Crystal record: TaSi5C5Sn (P3m1)

TaSi5C5Sn was built from GeSi5C5Sn (P3m1; itself made from SiC by substitution) by replacing Ge by Pt, then replacing Pt by Ta.

Method
We optimised the atoms and lattice with plane-wave PBEsol in GPAW, keeping the symmetry. For comparison we relaxed it with the machine-learned potential PET-OMat-S.

Computing times, on virtual CPUs of a shared server
Method | k-points | One run
PBEsol (GPAW) | 12×12×2 | 2.2 min on 4 CPUs
rSCAN (VASP) | 12×12×2 | not given
PET-OMat-S | n/a | under 1 s on 1 CPU
One run is the wall time to compute the 12-atom cell from scratch, at fixed geometry with those k-points, plus any analysis of its bands, orbitals and charges, which differs between methods.

A machine-learned potential finds that this structure, once disturbed, distorts and gains at least 86 meV per atom. The density of states is a broadened average over interpolated bands, and can be 20% or more from the value at the Fermi level itself. The formation energy's elemental references include diamond-cubic C.

Structure
data_TaSi5C5Sn
_symmetry_space_group_name_H-M 'P3m1'
_symmetry_Int_Tables_number 156
_cell_length_a 3.136
_cell_length_b 3.136
_cell_length_c 17.782
_cell_angle_alpha 90
_cell_angle_beta 90
_cell_angle_gamma 120
loop_
_atom_site_label
_atom_site_fract_x
_atom_site_fract_y
_atom_site_fract_z
C1 0 0 0.3925
C2 0.3333 0.6667 0.6728
C3 0.6667 0.3333 0.2163
C4 0.6667 0.3333 0.5318
C5 0.3333 0.6667 0.076
Si1 0.3333 0.6667 0.7782
Si2 0.6667 0.3333 0.6375
Si3 0.3333 0.6667 0.1814
Si4 0 0 0.4961
Si5 0 0 0.0389
Ta1 0 0 0.8867
Sn1 0.6667 0.3333 0.338

Properties
Property | PBEsol | PET-OMat-S
Formation energy (eV/atom) | 0.193 | 0.171
Volume per atom (Å³) | 12.62 | 12.83
Density of states within 0.4 eV of E_F (states/eV per atom) | 0.27 | n/a

It has no band gap in PBEsol.

Stability
At 0 K, PET-OMat-S finds a vibration that is very soft or unstable. In PBEsol it is unstable against its elements.